Tetragonal RuCuCo2Al4 from first principles

This crystal was derived from RuRhCo2Al4 (I4/mmm; itself made from RuCoAl2 by substitution) by replacing Rh by Cu.

We optimised the atoms and lattice with plane-wave r2SCAN in our DFT code, keeping the symmetry. For comparison we relaxed it with the hybrid HSE06 (our DFT code) and PBEsol (our DFT code).

Computing times, on virtual CPUs of a shared AMD EPYC server
Method | k-points | One run
r2SCAN (our DFT code) | 10×10×10 | 63 s on 1 CPU
PBEsol (our DFT code) | 10×10×10 | 46 s on 1 CPU
HSE06 (our DFT code) | 8×8×8 | 2.7 min on 6 CPUs
RPA@r2SCAN (VASP) | n/a | not given
One run is the wall time to compute the 8-atom cell from scratch, at fixed geometry with those k-points, plus any analysis of its bands, orbitals and charges, which differs between methods. The RPA's time for a cell covers about twenty starts of its program, on the primitive cell and several k-meshes, which count as one run.

The properties listed below are for a state with no moment on Co. HSE06 tends to make a metal's bands too wide and its moments too large, so a GGA is often nearer to measurement. The density of states is a broadened average over interpolated bands, and can be 20% or more from the value at the Fermi level itself.

The crystal is tetragonal (I4/mmm). Its primitive cell in extended XYZ format, in Å:
8
Lattice="0 -3.945 0 -3.945 0 0 1.9725 -1.9725 -6.2622" pbc="T T T"
Al 0 -1.973 -4.588
Al -1.973 -3.945 -1.675
Al -1.973 -3.945 -4.588
Al 0 -1.973 -1.675
Co -1.973 -1.973 -3.062
Co 0 -3.945 -3.2
Ru -1.973 -1.973 0
Cu 0 0 0

At 0 K, PBEsol finds no imaginary vibration at the zone centre. The RPA's numerical error is about 5 meV per atom in a crystal with a clear gap and 15 in one without, or at times three times that, so it doesn't resolve smaller differences. Its formation energies count from magnetic elements whose own energies can be 0.1 to 0.2 eV per atom off. In RPA@r2SCAN (VASP), at the r2SCAN geometry, this crystal's formation energy from the elements is −0.488 eV/atom.

Property | Method and value
Formation energy (eV/atom) | r2SCAN gives −0.531, HSE06 gives −0.517, PBEsol gives −0.545
Volume per atom (Å³) | r2SCAN gives 12.18, HSE06 gives 12.12, PBEsol gives 12.15
Bulk modulus (GPa) | r2SCAN gives 187, HSE06 gives 187, PBEsol gives 184
Density of states at E_F (states/eV per atom) | r2SCAN gives 0.30, HSE06 gives 0.17, PBEsol gives 0.36
Shear modulus (GPa) | r2SCAN gives 112, HSE06 gives 121, PBEsol gives 103
Debye temperature from elasticity (K) | r2SCAN gives 589, HSE06 gives 610, PBEsol gives 566

It has no band gap in r2SCAN, and the states at the Fermi level are mainly Co d, Al p and Ru d. It has none in HSE06 either. Local-orbital BLYP in the program SIESTA disagrees on the volume per atom, giving 13.12 Å³.